Relaxed structures: Ti2Cl3I3

A uniaxial stress strained Ti2Cl3I3 along [100]. Positive strain is tensile. Indices refer to the conventional cell of the ordered crystal (Amm2). The atoms and the rest of the lattice relaxed, so that the only stress is the imposed one.

Ti2Cl3I3 (Amm2), -1% uniaxial strain along [100], spin-polarized, relaxed in PBE+D3(BJ) (VASP):
{"group": "Amm2", "cell": {"a": 5.858, "b": 11.623, "c": 6.893}, "sites": [["Cl", "2a", 0, 0, 0.2857], ["Cl", "4e", 0.5, 0.1402, 0.1613], ["I", "2b", 0.5, 0, 0.6661], ["I", "4d", 0, 0.1777, 0.8567], ["Ti", "4c", 0.2552, 0, 0.0061]]}

Ti2Cl3I3 (Amm2), -0.5% uniaxial strain along [100], spin-polarized, relaxed in PBE+D3(BJ) (VASP):
{"group": "Amm2", "cell": {"a": 5.888, "b": 11.613, "c": 6.886}, "sites": [["Cl", "2a", 0, 0, 0.2853], ["Cl", "4e", 0.5, 0.1402, 0.1615], ["I", "2b", 0.5, 0, 0.6663], ["I", "4d", 0, 0.1773, 0.8565], ["Ti", "4c", 0.256, 0, 0.0062]]}

Ti2Cl3I3 (Amm2), +0.5% uniaxial strain along [100], spin-polarized, relaxed in PBE+D3(BJ) (VASP):
{"group": "Amm2", "cell": {"a": 5.947, "b": 11.591, "c": 6.877}, "sites": [["Cl", "2a", 0, 0, 0.2835], ["Cl", "4e", 0.5, 0.1406, 0.1621], ["I", "2b", 0.5, 0, 0.6666], ["I", "4d", 0, 0.1762, 0.8564], ["Ti", "4c", 0.2593, 0, 0.0065]]}

Ti2Cl3I3 (Amm2), +1% uniaxial strain along [100], spin-polarized, relaxed in PBE+D3(BJ) (VASP):
{"group": "Amm2", "cell": {"a": 5.977, "b": 11.581, "c": 6.874}, "sites": [["Cl", "2a", 0, 0, 0.2826], ["Cl", "4e", 0.5, 0.1407, 0.1624], ["I", "2b", 0.5, 0, 0.6668], ["I", "4d", 0, 0.1756, 0.8564], ["Ti", "4c", 0.2609, 0, 0.0066]]}

Ti2Cl3I3 (Amm2), +1% uniaxial strain along [100], other dimensions held, spin-polarized, relaxed in PBE+D3(BJ) (VASP):
{"group": "Amm2", "cell": {"a": 5.977, "b": 11.603, "c": 6.881}, "sites": [["Cl", "2a", 0, 0, 0.2823], ["Cl", "4e", 0.5, 0.1405, 0.1622], ["I", "2b", 0.5, 0, 0.6671], ["I", "4d", 0, 0.1754, 0.8565], ["Ti", "4c", 0.2609, 0, 0.0066]]}
